Relaxed structures: Fe3O5

Shear strain was applied to Fe3O5 between [010] and [100]. The strain is the decrease of the right angle between them, in hundredths of a radian. Only the atoms relaxed in the strained cells.

Fe3O5 (Amm2), +1.5% shear strain between [010] and [100], spin-polarized, relaxed in PBE (VASP):
{"group": "C2", "cell": {"a": 3.699, "b": 9.661, "c": 9.816, "beta": 90.86}, "sites": [["Fe", "2a", 0, 0.6854, 0], ["Fe", "2b", 0, 0.3211, 0.5], ["Fe", "4c", 0.0002, 0.6354, 0.3147], ["Fe", "4c", 0.0015, 0.3605, 0.1777], ["O", "2a", 0, 0.2367, 0], ["O", "2b", 0, 0.7241, 0.5], ["O", "4c", 0.0002, 0.1967, 0.3041], ["O", "4c", 0.0007, 0.5514, 0.8677], ["O", "4c", 0.0007, 0.8236, 0.1495], ["O", "4c", 0.0044, 0.4487, 0.3634]]}

Fe3O5 (Amm2), +3% shear strain between [010] and [100], spin-polarized, relaxed in PBE (VASP):
{"group": "C2", "cell": {"a": 3.699, "b": 9.661, "c": 9.816, "beta": 91.72}, "sites": [["Fe", "2a", 0, 0.6854, 0], ["Fe", "2b", 0, 0.3211, 0.5], ["Fe", "4c", 0.0005, 0.6354, 0.3147], ["Fe", "4c", 0.003, 0.3605, 0.1777], ["O", "2a", 0, 0.2367, 0], ["O", "2b", 0, 0.7241, 0.5], ["O", "4c", 0.0004, 0.1967, 0.3039], ["O", "4c", 0.0012, 0.5514, 0.8678], ["O", "4c", 0.0015, 0.8236, 0.1495], ["O", "4c", 0.0087, 0.4487, 0.3635]]}

Fe3O5 (Amm2), +4.5% shear strain between [010] and [100], spin-polarized, relaxed in PBE (VASP):
{"group": "C2", "cell": {"a": 3.7, "b": 9.661, "c": 9.818, "beta": 92.58}, "sites": [["Fe", "2a", 0, 0.6854, 0], ["Fe", "2b", 0, 0.3214, 0.5], ["Fe", "4c", 0.0009, 0.6355, 0.3146], ["Fe", "4c", 0.0045, 0.3605, 0.1778], ["O", "2a", 0, 0.2367, 0], ["O", "2b", 0, 0.7241, 0.5], ["O", "4c", 0.0007, 0.1967, 0.3034], ["O", "4c", 0.002, 0.5511, 0.8679], ["O", "4c", 0.0023, 0.8235, 0.1496], ["O", "4c", 0.0131, 0.4488, 0.3636]]}
